Relaxed structures: SnSb

In SnSb, a fraction x of the Sn atoms was replaced by Y. Every composition used one cell of 8 atoms with 4 of these sites, and the atoms and the lattice relaxed.

SnSb (Fm-3m), relaxed in r2SCAN (VASP):
{"group": "Fm-3m", "cell": {"a": 6.134}, "sites": [["Sb", "4b", 0, 0, 0.5], ["Sn", "4a", 0, 0, 0]]}

SnSb (Fm-3m), relaxed in LDA (Quantum ESPRESSO):
{"group": "Fm-3m", "cell": {"a": 6.032}, "sites": [["Sb", "4b", 0, 0, 0.5], ["Sn", "4a", 0, 0, 0]]}

SnSb (Fm-3m), relaxed in vdW-DF2 (VASP):
{"group": "Fm-3m", "cell": {"a": 6.465}, "sites": [["Sb", "4b", 0, 0, 0.5], ["Sn", "4a", 0, 0, 0]]}

SnSb (Fm-3m), relaxed in AM05 (SIESTA):
{"group": "Fm-3m", "cell": {"a": 6.12}, "sites": [["Sb", "4b", 0, 0, 0.5], ["Sn", "4a", 0, 0, 0]]}

YSn3Sb4 (Pm-3m), relaxed in PBEsol (VASP):
{"group": "Pm-3m", "cell": {"a": 6.137}, "sites": [["Sb", "1b", 0.5, 0.5, 0.5], ["Sb", "3d", 0, 0, 0.5], ["Sn", "3c", 0, 0.5, 0.5], ["Y", "1a", 0, 0, 0]]}

YSn3Sb4 (Pm-3m), relaxed in LDA (Quantum ESPRESSO):
{"group": "Pm-3m", "cell": {"a": 6.082}, "sites": [["Sb", "1b", 0.5, 0.5, 0.5], ["Sb", "3d", 0, 0, 0.5], ["Sn", "3c", 0, 0.5, 0.5], ["Y", "1a", 0, 0, 0]]}

YSn3Sb4 (Pm-3m), relaxed in vdW-DF2 (VASP):
{"group": "Pm-3m", "cell": {"a": 6.471}, "sites": [["Sb", "1b", 0.5, 0.5, 0.5], ["Sb", "3d", 0, 0, 0.5], ["Sn", "3c", 0, 0.5, 0.5], ["Y", "1a", 0, 0, 0]]}

YSn3Sb4 (Pm-3m), relaxed in AM05 (SIESTA):
{"group": "Pm-3m", "cell": {"a": 6.168}, "sites": [["Sb", "1b", 0.5, 0.5, 0.5], ["Sb", "3d", 0, 0, 0.5], ["Sn", "3c", 0, 0.5, 0.5], ["Y", "1a", 0, 0, 0]]}

YSnSb2 (P4/mmm), relaxed in r2SCAN (VASP):
{"group": "P4/mmm", "cell": {"a": 4.354, "c": 6.356}, "sites": [["Sb", "1b", 0, 0, 0.5], ["Sb", "1c", 0.5, 0.5, 0], ["Sn", "1d", 0.5, 0.5, 0.5], ["Y", "1a", 0, 0, 0]]}

YSnSb2 (P4/mmm), relaxed in PBEsol (VASP):
{"group": "P4/mmm", "cell": {"a": 4.3, "c": 6.302}, "sites": [["Sb", "1b", 0, 0, 0.5], ["Sb", "1c", 0.5, 0.5, 0], ["Sn", "1d", 0.5, 0.5, 0.5], ["Y", "1a", 0, 0, 0]]}

YSnSb2 (P4/mmm), relaxed in LDA (Quantum ESPRESSO):
{"group": "P4/mmm", "cell": {"a": 4.262, "c": 6.238}, "sites": [["Sb", "1b", 0, 0, 0.5], ["Sb", "1c", 0.5, 0.5, 0], ["Sn", "1d", 0.5, 0.5, 0.5], ["Y", "1a", 0, 0, 0]]}

YSnSb2 (P4/mmm), relaxed in vdW-DF2 (VASP):
{"group": "P4/mmm", "cell": {"a": 4.53, "c": 6.553}, "sites": [["Sb", "1b", 0, 0, 0.5], ["Sb", "1c", 0.5, 0.5, 0], ["Sn", "1d", 0.5, 0.5, 0.5], ["Y", "1a", 0, 0, 0]]}

YSnSb2 (P4/mmm), relaxed in AM05 (SIESTA):
{"group": "P4/mmm", "cell": {"a": 4.326, "c": 6.291}, "sites": [["Sb", "1b", 0, 0, 0.5], ["Sb", "1c", 0.5, 0.5, 0], ["Sn", "1d", 0.5, 0.5, 0.5], ["Y", "1a", 0, 0, 0]]}

Y3SnSb4 (Pm-3m), relaxed in PBEsol (VASP):
{"group": "Pm-3m", "cell": {"a": 6.147}, "sites": [["Sb", "1a", 0, 0, 0], ["Sb", "3c", 0, 0.5, 0.5], ["Sn", "1b", 0.5, 0.5, 0.5], ["Y", "3d", 0, 0, 0.5]]}

Y3SnSb4 (Pm-3m), relaxed in LDA (Quantum ESPRESSO):
{"group": "Pm-3m", "cell": {"a": 6.088}, "sites": [["Sb", "1a", 0, 0, 0], ["Sb", "3c", 0, 0.5, 0.5], ["Sn", "1b", 0.5, 0.5, 0.5], ["Y", "3d", 0, 0, 0.5]]}

Y3SnSb4 (Pm-3m), relaxed in vdW-DF2 (VASP):
{"group": "Pm-3m", "cell": {"a": 6.415}, "sites": [["Sb", "1a", 0, 0, 0], ["Sb", "3c", 0, 0.5, 0.5], ["Sn", "1b", 0.5, 0.5, 0.5], ["Y", "3d", 0, 0, 0.5]]}

Y3SnSb4 (Pm-3m), relaxed in AM05 (SIESTA):
{"group": "Pm-3m", "cell": {"a": 6.16}, "sites": [["Sb", "1a", 0, 0, 0], ["Sb", "3c", 0, 0.5, 0.5], ["Sn", "1b", 0.5, 0.5, 0.5], ["Y", "3d", 0, 0, 0.5]]}

YSb (Fm-3m), relaxed in r2SCAN (VASP):
{"group": "Fm-3m", "cell": {"a": 6.209}, "sites": [["Sb", "4b", 0, 0, 0.5], ["Y", "4a", 0, 0, 0]]}

YSb (Fm-3m), relaxed in vdW-DF2 (VASP):
{"group": "Fm-3m", "cell": {"a": 6.36}, "sites": [["Sb", "4b", 0, 0, 0.5], ["Y", "4a", 0, 0, 0]]}
